Relaxed structures: Ta2TiC3

In Ta2TiC3, every Ti atom was replaced by V, Zr, Nb or Hf. Each began in the structure of Ta2TiC3, and the atoms and the lattice relaxed within its symmetry.

Ta2NbC3 (Immm), relaxed in r2SCAN (VASP):
{"group": "Immm", "cell": {"a": 3.162, "b": 4.473, "c": 9.49}, "sites": [["C", "2d", 0, 0.5, 0], ["C", "4j", 0, 0.5, 0.3306], ["Nb", "2a", 0, 0, 0], ["Ta", "4i", 0, 0, 0.3348]]}

Ta2ZrC3 (Immm), held on the lattice of Ta2TiC3, relaxed in r2SCAN (VASP):
{"group": "Immm", "cell": {"a": 3.13, "b": 4.427, "c": 9.39}, "sites": [["C", "2d", 0, 0.5, 0], ["C", "4j", 0, 0.5, 0.3279], ["Ta", "4i", 0, 0, 0.3348], ["Zr", "2a", 0, 0, 0]]}

Ta2ZrC3 (Immm), held on the lattice of Ta2TiC3, relaxed in PBEsol (GPAW):
{"group": "Immm", "cell": {"a": 3.111, "b": 4.403, "c": 9.332}, "sites": [["C", "2d", 0, 0.5, 0], ["C", "4j", 0, 0.5, 0.3285], ["Ta", "4i", 0, 0, 0.3346], ["Zr", "2a", 0, 0, 0]]}
